Relaxed structures: Ta3MoAs3P

Films of Ta3MoAs3P with (010) faces were cut to different thicknesses. Each has the bulk's composition, and bare surfaces. Indices refer to the conventional cell of the ordered crystal (Cm). The in-plane lattice was held at the bulk's, and all atoms relaxed.

The (010) surface of Ta3MoAs3P (Cm), 5.0 Å film, relaxed in r2SCAN:
24
Lattice="12.0273 0.0222 0 -1.9555 6.5517 0 0 0 16.3566" pbc="T T F"
Ta 2.538 0.583 6.103
As 4.248 3.4 6.134
As 6.162 5.214 6.284
As 2.987 6.391 6.43
P 7.118 2.072 6.546
Ta 1.745 4.099 6.803
Ta -1.085 4.967 6.829
Mo 0.059 1.693 7.025
Ta 8.341 0.777 8.178
As 2.355 1.934 8.178
Ta 5.218 1.937 8.178
As 9.979 2.921 8.178
Ta 7.467 3.94 8.178
Mo 4.431 5 8.178
P 0.666 5.893 8.178
As 8.95 6.181 8.178
Mo 0.059 1.693 9.331
Ta -1.085 4.967 9.528
Ta 1.745 4.099 9.553
P 7.118 2.072 9.811
As 2.987 6.391 9.927
As 6.162 5.214 10.072
As 4.248 3.4 10.222
Ta 2.538 0.583 10.253

The (010) surface of Ta3MoAs3P (Cm), 5.0 Å film, relaxed in PBEsol:
24
Lattice="11.9075 0.0001 0 -1.948 6.5267 0 0 0 16.3566" pbc="T T F"
Ta 2.557 0.594 6.107
As 4.17 3.33 6.122
As 6.085 5.188 6.296
P 7.023 2.047 6.539
As 3 6.331 6.455
Ta 1.687 4.075 6.803
Ta -1.099 5 6.843
Mo 0.054 1.675 7.03
Ta 8.256 0.757 8.178
Ta 5.137 1.905 8.178
As 2.349 1.952 8.178
As 9.891 2.904 8.178
Ta 7.386 3.903 8.178
Mo 4.379 4.922 8.178
P 0.688 5.902 8.178
As 8.81 6.153 8.178
Mo 0.054 1.675 9.326
Ta -1.099 5 9.514
Ta 1.687 4.075 9.553
P 7.023 2.047 9.818
As 3 6.331 9.901
As 6.085 5.188 10.061
Ta 2.557 0.594 10.25
As 4.17 3.33 10.235

The (010) surface of Ta3MoAs3P (Cm), 6.7 Å film, relaxed in r2SCAN:
32
Lattice="12.0273 0.0222 0 -1.9555 6.5517 0 0 0 18.0345" pbc="T T F"
As 6.159 5.412 6.281
P 7.23 2.157 6.353
As 3.958 2.998 6.428
As 3.023 6.215 6.424
Mo -0.002 1.767 6.676
Ta -1.022 5.052 6.664
Ta 2.576 0.76 6.764
Ta 1.611 4.073 6.787
Ta 8.719 0.884 7.897
Ta 7.766 4.037 7.866
Ta 5.518 1.648 8.021
As 9.203 6.345 8.006
As 10.257 3.027 8.052
Mo 4.469 4.89 8.159
As 1.427 2.205 8.533
P 0.426 5.491 8.479
As 6.463 5.492 9.502
P 7.417 2.226 9.555
Mo 11.46 1.626 9.876
As 4.167 3.058 10.029
Ta 10.554 4.935 10.013
As 3.265 6.292 9.983
Ta 1.727 4.149 10.137
Ta 2.73 0.75 10.168
Ta 8.602 0.808 11.248
Ta 7.612 4.047 11.271
Ta 5.969 1.787 11.371
Mo 5.034 5.054 11.359
As 10.015 2.95 11.611
As 8.994 6.285 11.607
P 0.239 5.421 11.681
As 1.123 2.126 11.753

The (010) surface of Ta3MoAs3P (Cm), 6.7 Å film, relaxed in PBEsol:
32
Lattice="11.9075 0.0001 0 -1.948 6.5267 0 0 0 18.0345" pbc="T T F"
As 6.052 5.369 6.271
P 7.123 2.124 6.362
As 3.947 2.999 6.434
As 3.028 6.182 6.411
Mo -0.028 1.751 6.691
Ta -1.038 5.038 6.664
Ta 2.579 0.754 6.787
Ta 1.598 4.056 6.798
Ta 8.622 0.863 7.901
Ta 7.681 4.003 7.866
As 9.098 6.299 8.026
Ta 5.441 1.62 8.064
As 10.148 2.999 8.052
Mo 4.402 4.863 8.184
As 1.423 2.194 8.527
P 0.426 5.471 8.475
As 6.403 5.457 9.508
P 7.354 2.207 9.559
Mo 11.33 1.6 9.851
As 4.118 3.035 10.009
Ta 10.421 4.884 9.971
As 3.22 6.262 9.982
Ta 1.694 4.126 10.134
Ta 2.701 0.74 10.168
Ta 8.526 0.792 11.237
Ta 7.559 4.017 11.247
Mo 4.952 5.015 11.344
Ta 5.89 1.775 11.371
As 9.956 2.919 11.624
As 8.926 6.262 11.601
P 0.196 5.388 11.673
As 1.072 2.106 11.763

The (010) surface of Ta3MoAs3P (Cm), 8.4 Å film, relaxed in r2SCAN:
40
Lattice="12.0273 0.0222 0 -1.9555 6.5517 0 0 0 19.7124" pbc="T T F"
As 3.964 2.999 6.415
As 6.3 5.448 6.412
As 3.023 6.226 6.394
P 7.351 2.197 6.491
Ta -1.075 5.032 6.544
Ta 2.561 0.739 6.568
Mo -0.072 1.744 6.563
Ta 1.583 4.072 6.591
Ta 5.569 1.669 8.037
As 9.161 6.318 8.033
As 10.188 3.016 8.067
Ta 7.696 4.039 8.15
Mo 4.53 4.921 8.135
Ta 8.66 0.838 8.16
As 1.392 2.192 8.343
P 0.415 5.489 8.294
Ta 2.854 0.774 9.856
Mo 11.491 1.632 9.856
P 7.286 2.182 9.856
As 4.177 3.045 9.856
Ta 1.841 4.197 9.856
Ta -1.458 4.928 9.856
As 6.352 5.455 9.856
As 3.259 6.318 9.856
As 1.392 2.192 11.369
P 0.415 5.489 11.418
Ta 8.66 0.838 11.553
As 10.188 3.016 11.645
Ta 7.696 4.039 11.563
Mo 4.53 4.921 11.578
Ta 5.569 1.669 11.675
As 9.161 6.318 11.68
Ta 2.561 0.739 13.144
Mo -0.072 1.744 13.149
Ta 1.583 4.072 13.122
P 7.351 2.197 13.221
Ta -1.075 5.032 13.168
As 3.964 2.999 13.298
As 6.3 5.448 13.301
As 3.023 6.226 13.319

The (010) surface of Ta3MoAs3P (Cm), 8.4 Å film, relaxed in PBEsol:
40
Lattice="11.9075 0.0001 0 -1.948 6.5267 0 0 0 19.7124" pbc="T T F"
As 3.927 2.987 6.445
As 6.217 5.412 6.4
As 2.998 6.192 6.431
P 7.278 2.174 6.49
Ta 2.54 0.727 6.592
Mo -0.134 1.716 6.61
Ta 1.557 4.052 6.605
Ta -1.119 5.008 6.569
Ta 5.514 1.654 8.061
As 10.085 2.984 8.084
As 9.058 6.274 8.062
Ta 8.583 0.821 8.176
Ta 7.624 4.012 8.155
Mo 4.48 4.891 8.153
As 1.385 2.185 8.336
P 0.409 5.463 8.292
Ta 2.824 0.763 9.856
Mo 11.372 1.604 9.856
P 7.235 2.171 9.856
As 4.136 3.022 9.856
Ta 1.813 4.176 9.856
Ta -1.447 4.908 9.856
As 6.294 5.42 9.856
As 3.227 6.292 9.856
As 1.385 2.185 11.377
P 0.409 5.463 11.421
Ta 8.583 0.821 11.537
As 10.085 2.984 11.628
Ta 7.624 4.012 11.557
Mo 4.48 4.891 11.559
Ta 5.514 1.654 11.651
As 9.058 6.274 11.65
Ta 2.54 0.727 13.121
Mo -0.134 1.716 13.102
Ta 1.557 4.052 13.107
Ta -1.119 5.008 13.144
P 7.278 2.174 13.223
As 3.927 2.987 13.268
As 6.217 5.412 13.312
As 2.998 6.192 13.281
